Relaxed structures: IrRhPd

One point defect at a time was put into IrRhPd: Rh vacancy; Ir-on-Pd antisite. The perfect cell has 54 atoms. Its lattice was held, and the atoms relaxed.

IrRhPd (P-3m1), relaxed in r2SCAN+rVV10:
{"group": "P-3m1", "cell": {"a": 2.71, "c": 13.309}, "sites": [["Ir", "2d", "1/3", "2/3", 0.0825], ["Pd", "2d", "1/3", "2/3", 0.5861], ["Rh", "2c", 0, 0, 0.245]]}

A neutral Rh vacancy in IrRhPd (P-3m1), 54-atom cell, relaxed in r2SCAN:
{"group": "R3m", "cell": {"a": 8.157, "c": 40.085}, "sites": [["Ir", "9b", 0.1102, 0.5551, 0.3062], ["Ir", "9b", 0.1107, 0.5553, 0.9728], ["Ir", "9b", 0.111, 0.5555, 0.6392], ["Ir", "9b", 0.2185, 0.1093, 0.028], ["Ir", "9b", 0.2212, 0.4424, 0.0278], ["Ir", "9b", 0.2215, 0.1107, 0.6945], ["Pd", "9b", 0.1096, 0.2192, 0.1364], ["Pd", "9b", 0.1104, 0.5552, 0.4709], ["Pd", "9b", 0.111, 0.222, 0.471], ["Pd", "9b", 0.2219, 0.1109, 0.1951], ["Pd", "9b", 0.2221, 0.4443, 0.5287], ["Pd", "9b", 0.2222, 0.1111, 0.5289], ["Rh", "3a", 0, 0, 0.2519], ["Rh", "3a", 0, 0, 0.4151], ["Rh", "3a", 0, 0, 0.586], ["Rh", "3a", 0, 0, 0.7485], ["Rh", "3a", 0, 0, 0.9187], ["Rh", "18c", 0.0002, 0.3286, 0.0814], ["Rh", "18c", 0.0004, 0.3334, 0.9185]]}

A neutral Rh vacancy in IrRhPd (P-3m1), 54-atom cell, relaxed in PBEsol:
{"group": "R3m", "cell": {"a": 8.116, "c": 39.818}, "sites": [["Ir", "9b", 0.1092, 0.5546, 0.3054], ["Ir", "9b", 0.1095, 0.219, 0.9719], ["Ir", "9b", 0.1109, 0.2217, 0.3054], ["Ir", "9b", 0.2218, 0.4436, 0.0273], ["Ir", "9b", 0.2221, 0.4442, 0.3607], ["Ir", "9b", 0.2222, 0.1111, 0.0275], ["Pd", "9b", 0.1109, 0.2219, 0.8051], ["Pd", "9b", 0.111, 0.5555, 0.8047], ["Pd", "9b", 0.1111, 0.5555, 0.1379], ["Pd", "9b", 0.2192, 0.1096, 0.8633], ["Pd", "9b", 0.2218, 0.4436, 0.8622], ["Pd", "9b", 0.222, 0.111, 0.5287], ["Rh", "3a", 0, 0, 0.0816], ["Rh", "3a", 0, 0, 0.2513], ["Rh", "3a", 0, 0, 0.4144], ["Rh", "3a", 0, 0, 0.5846], ["Rh", "3a", 0, 0, 0.7485], ["Rh", "18c", 0, 0.3337, 0.4151], ["Rh", "18c", 0.0039, 0.337, 0.585]]}

A neutral Ir-on-Pd antisite in IrRhPd (P-3m1), 54-atom cell, relaxed in r2SCAN:
{"group": "R3m", "cell": {"a": 8.157, "c": 40.085}, "sites": [["Ir", "3a", 0, 0, 0.2498], ["Ir", "3a", 0, 0, 0.4185], ["Ir", "3a", 0, 0, 0.583], ["Ir", "3a", 0, 0, 0.9166], ["Ir", "9b", 0.2219, 0.1109, 0.8614], ["Ir", "9b", 0.222, 0.111, 0.5281], ["Ir", "9b", 0.2221, 0.4443, 0.8615], ["Ir", "18c", 0, 0.3334, 0.583], ["Pd", "3a", 0, 0, 0.0843], ["Pd", "3a", 0, 0, 0.751], ["Pd", "9b", 0.2207, 0.1103, 0.3607], ["Pd", "9b", 0.2217, 0.1108, 0.6933], ["Pd", "9b", 0.2221, 0.4442, 0.6934], ["Pd", "18c", 0.0001, 0.3323, 0.4176], ["Rh", "9b", 0.1099, 0.2197, 0.4734], ["Rh", "9b", 0.1104, 0.2208, 0.1407], ["Rh", "9b", 0.1109, 0.5555, 0.6372], ["Rh", "9b", 0.1109, 0.5555, 0.4741], ["Rh", "9b", 0.111, 0.222, 0.3039], ["Rh", "9b", 0.1111, 0.5555, 0.3037]]}

A neutral Ir-on-Pd antisite in IrRhPd (P-3m1), 54-atom cell, relaxed in PBEsol:
{"group": "R3m", "cell": {"a": 8.116, "c": 39.818}, "sites": [["Ir", "3a", 0, 0, 0.0834], ["Ir", "3a", 0, 0, 0.4169], ["Ir", "3a", 0, 0, 0.5818], ["Ir", "3a", 0, 0, 0.7501], ["Ir", "9b", 0.111, 0.222, 0.1387], ["Ir", "9b", 0.111, 0.222, 0.4721], ["Ir", "9b", 0.111, 0.5555, 0.472], ["Ir", "18c", 0, 0.3333, 0.7502], ["Pd", "3a", 0, 0, 0.2491], ["Pd", "3a", 0, 0, 0.9158], ["Pd", "9b", 0.1104, 0.2208, 0.6393], ["Pd", "9b", 0.1108, 0.2216, 0.3066], ["Pd", "9b", 0.1109, 0.5554, 0.6398], ["Pd", "18c", 0.001, 0.3343, 0.2492], ["Rh", "9b", 0.22, 0.11, 0.5268], ["Rh", "9b", 0.221, 0.1105, 0.8595], ["Rh", "9b", 0.222, 0.111, 0.6959], ["Rh", "9b", 0.2221, 0.4443, 0.8595], ["Rh", "9b", 0.2222, 0.4443, 0.6959], ["Rh", "9b", 0.2222, 0.4444, 0.0294]]}

A neutral Ir-on-Pd antisite in IrRhPd (P-3m1), 54-atom cell, relaxed in r2SCAN+rVV10:
{"group": "R3m", "cell": {"a": 8.129, "c": 39.926}, "sites": [["Ir", "3a", 0, 0, 0.2498], ["Ir", "3a", 0, 0, 0.4184], ["Ir", "3a", 0, 0, 0.583], ["Ir", "3a", 0, 0, 0.9166], ["Ir", "9b", 0.2219, 0.1109, 0.8614], ["Ir", "9b", 0.222, 0.111, 0.528], ["Ir", "9b", 0.2222, 0.4443, 0.8614], ["Ir", "18c", 0, 0.3334, 0.583], ["Pd", "3a", 0, 0, 0.0842], ["Pd", "3a", 0, 0, 0.751], ["Pd", "9b", 0.2207, 0.1104, 0.3607], ["Pd", "9b", 0.2217, 0.1108, 0.6934], ["Pd", "9b", 0.2221, 0.4442, 0.6934], ["Pd", "18c", 0.0001, 0.3324, 0.4175], ["Rh", "9b", 0.1099, 0.2199, 0.4733], ["Rh", "9b", 0.1104, 0.2209, 0.1406], ["Rh", "9b", 0.1109, 0.5555, 0.4739], ["Rh", "9b", 0.1109, 0.5555, 0.6373], ["Rh", "9b", 0.111, 0.222, 0.304], ["Rh", "9b", 0.1111, 0.5555, 0.3038]]}
